Relaxed structures: Ti2Au3

In Ti2Au3, a fraction x of the Au atoms was replaced by Ag. Every composition used one cell of 10 atoms with 6 of these sites, and the atoms and the lattice relaxed.

Ti2Au3 (I4/mmm), spin-polarized, relaxed in r2SCAN (VASP):
{"group": "I4/mmm", "cell": {"a": 3.425, "c": 14.537}, "sites": [["Au", "2a", 0, 0, 0], ["Au", "4e", 0, 0, 0.1973], ["Ti", "4e", 0, 0, 0.3975]]}

Ti2Au3 (I4/mmm), spin-polarized, relaxed in PBEsol (VASP):
{"group": "I4/mmm", "cell": {"a": 3.379, "c": 14.485}, "sites": [["Au", "2a", 0, 0, 0], ["Au", "4e", 0, 0, 0.1974], ["Ti", "4e", 0, 0, 0.3959]]}

Ti4AgAu5 (Cmmm), unstable to distortion according to a learned potential, relaxed in PBEsol (VASP) (doubtful: a missing or small moment may come from starting with too little spin, or none):
{"group": "Cmmm", "cell": {"a": 4.754, "b": 14.638, "c": 4.754}, "sites": [["Ag", "2a", 0, 0, 0], ["Au", "2c", 0, 0.5, 0.5], ["Au", "4i", 0, 0.1959, 0], ["Au", "4j", 0, 0.3026, 0.5], ["Ti", "4i", 0, 0.395, 0], ["Ti", "4j", 0, 0.1053, 0.5]]}

Ti4Ag3Au3 (Cmmm), spin-polarized, unstable to distortion according to a learned potential, relaxed in PBEsol (VASP):
{"group": "Cmmm", "cell": {"a": 4.763, "b": 14.577, "c": 4.76}, "sites": [["Ag", "2a", 0, 0, 0], ["Ag", "4j", 0, 0.299, 0.5], ["Au", "2c", 0, 0.5, 0.5], ["Au", "4i", 0, 0.1959, 0], ["Ti", "4i", 0, 0.3952, 0], ["Ti", "4j", 0, 0.1008, 0.5]]}

Ti4Ag5Au (Amm2), spin-polarized, unstable to distortion according to a learned potential, relaxed in PBEsol (VASP):
{"group": "Amm2", "cell": {"a": 4.744, "b": 4.743, "c": 14.727}, "sites": [["Ag", "2a", 0, 0, 0.8004], ["Ag", "2a", 0, 0, 0.9977], ["Ag", "2b", 0.5, 0, 0.3009], ["Ag", "2b", 0.5, 0, 0.501], ["Ag", "2b", 0.5, 0, 0.701], ["Au", "2a", 0, 0, 0.1963], ["Ti", "2a", 0, 0, 0.3957], ["Ti", "2a", 0, 0, 0.6035], ["Ti", "2b", 0.5, 0, 0.1036], ["Ti", "2b", 0.5, 0, 0.8999]]}
